Relaxed structures: TaNbW2C2

In TaNbW2C2, every Ta atom was replaced by V, Zr or Mo. Each began in the structure of TaNbW2C2, and the atoms and the lattice relaxed within its symmetry.

TaNbW2C2 (Pm), relaxed in PBEsol:
{"group": "Pm", "cell": {"a": 4.752, "b": 3.073, "c": 5.321, "beta": 90.07}, "sites": [["C", "1a", 0.0007, 0, 0.5019], ["C", "1b", 0, 0.5, 0.9983], ["Nb", "1b", 0.7418, 0.5, 0.3307], ["Ta", "1b", 0.2605, 0.5, 0.669], ["W", "1a", 0.2428, 0, 0.1679], ["W", "1a", 0.7542, 0, 0.8323]]}

TaNbW2C2 (Pm), relaxed in r2SCAN+rVV10:
{"group": "Pm", "cell": {"a": 4.765, "b": 3.082, "c": 5.334, "beta": 90.11}, "sites": [["C", "1a", 0.0013, 0, 0.5022], ["C", "1b", 0.0002, 0.5, 0.9979], ["Nb", "1b", 0.74, 0.5, 0.3303], ["Ta", "1b", 0.2617, 0.5, 0.6695], ["W", "1a", 0.2433, 0, 0.1683], ["W", "1a", 0.7534, 0, 0.8318]]}

VNbW2C2 (Pm), relaxed in PBEsol:
{"group": "Pm", "cell": {"a": 4.653, "b": 3.024, "c": 5.228, "beta": 90.36}, "sites": [["C", "1a", 0.0147, 0, 0.4932], ["C", "1b", 0.0034, 0.5, 0.0076], ["Nb", "1b", 0.7407, 0.5, 0.6627], ["V", "1b", 0.2457, 0.5, 0.3321], ["W", "1a", 0.2477, 0, 0.8356], ["W", "1a", 0.7478, 0, 0.1688]]}

VNbW2C2 (Pm), relaxed in r2SCAN+rVV10:
{"group": "Pm", "cell": {"a": 4.666, "b": 3.033, "c": 5.243, "beta": 90.39}, "sites": [["C", "1a", 0.0151, 0, 0.4929], ["C", "1b", 0.0038, 0.5, 0.008], ["Nb", "1b", 0.7386, 0.5, 0.6627], ["V", "1b", 0.2476, 0.5, 0.3322], ["W", "1a", 0.2478, 0, 0.8354], ["W", "1a", 0.7472, 0, 0.1688]]}

ZrNbW2C2 (Pm), relaxed in PBEsol:
{"group": "Pm", "cell": {"a": 4.881, "b": 3.11, "c": 5.358, "beta": 90.75}, "sites": [["C", "1a", 0.9925, 0, 0.4967], ["C", "1b", 0.998, 0.5, 0.004], ["Nb", "1b", 0.7356, 0.5, 0.3231], ["W", "1a", 0.2329, 0, 0.175], ["W", "1a", 0.77, 0, 0.828], ["Zr", "1b", 0.271, 0.5, 0.6732]]}

ZrNbW2C2 (Pm), relaxed in r2SCAN+rVV10:
{"group": "Pm", "cell": {"a": 4.901, "b": 3.127, "c": 5.371, "beta": 91.14}, "sites": [["C", "1a", 0.9923, 0, 0.4964], ["C", "1b", 0.9976, 0.5, 0.0044], ["Nb", "1b", 0.7323, 0.5, 0.3201], ["W", "1a", 0.232, 0, 0.1779], ["W", "1a", 0.7715, 0, 0.8248], ["Zr", "1b", 0.2743, 0.5, 0.6764]]}

MoNbW2C2 (Pm), relaxed in PBEsol:
{"group": "Pm", "cell": {"a": 4.683, "b": 3.056, "c": 5.296, "beta": 90.15}, "sites": [["C", "1a", 0.0067, 0, 0.5001], ["C", "1b", 0.0004, 0.5, 0], ["Mo", "1b", 0.2515, 0.5, 0.3314], ["Nb", "1b", 0.7405, 0.5, 0.6641], ["W", "1a", 0.2481, 0, 0.8361], ["W", "1a", 0.7528, 0, 0.1682]]}

MoNbW2C2 (Pm), relaxed in r2SCAN+rVV10:
{"group": "Pm", "cell": {"a": 4.694, "b": 3.067, "c": 5.316, "beta": 90.15}, "sites": [["C", "1a", 0.0066, 0, 0.5004], ["C", "1b", 0.0003, 0.5, 0.9997], ["Mo", "1b", 0.2527, 0.5, 0.3316], ["Nb", "1b", 0.7389, 0.5, 0.664], ["W", "1a", 0.2484, 0, 0.8361], ["W", "1a", 0.7531, 0, 0.1682]]}

VNbW2C2 (Pm), held on the lattice of TaNbW2C2, relaxed in r2SCAN:
{"group": "Pm", "cell": {"a": 4.774, "b": 3.089, "c": 5.346, "beta": 90.12}, "sites": [["C", "1a", 0.0141, 0, 0.5061], ["C", "1b", 0.0039, 0.5, 0.9929], ["Nb", "1b", 0.741, 0.5, 0.3356], ["V", "1b", 0.2431, 0.5, 0.6689], ["W", "1a", 0.2426, 0, 0.1673], ["W", "1a", 0.7553, 0, 0.8292]]}

VNbW2C2 (Pm), held on the lattice of TaNbW2C2, relaxed in PBEsol:
{"group": "Pm", "cell": {"a": 4.752, "b": 3.073, "c": 5.321, "beta": 90.07}, "sites": [["C", "1a", 0.0139, 0, 0.5059], ["C", "1b", 0.0036, 0.5, 0.9933], ["Nb", "1b", 0.7434, 0.5, 0.3358], ["V", "1b", 0.241, 0.5, 0.6689], ["W", "1a", 0.2431, 0, 0.1663], ["W", "1a", 0.755, 0, 0.8298]]}

VNbW2C2 (Pm), held on the lattice of TaNbW2C2, relaxed in r2SCAN+rVV10:
{"group": "Pm", "cell": {"a": 4.765, "b": 3.082, "c": 5.334, "beta": 90.11}, "sites": [["C", "1a", 0.0143, 0, 0.5063], ["C", "1b", 0.0039, 0.5, 0.9927], ["Nb", "1b", 0.7406, 0.5, 0.3357], ["V", "1b", 0.2438, 0.5, 0.6689], ["W", "1a", 0.2434, 0, 0.167], ["W", "1a", 0.7539, 0, 0.8294]]}
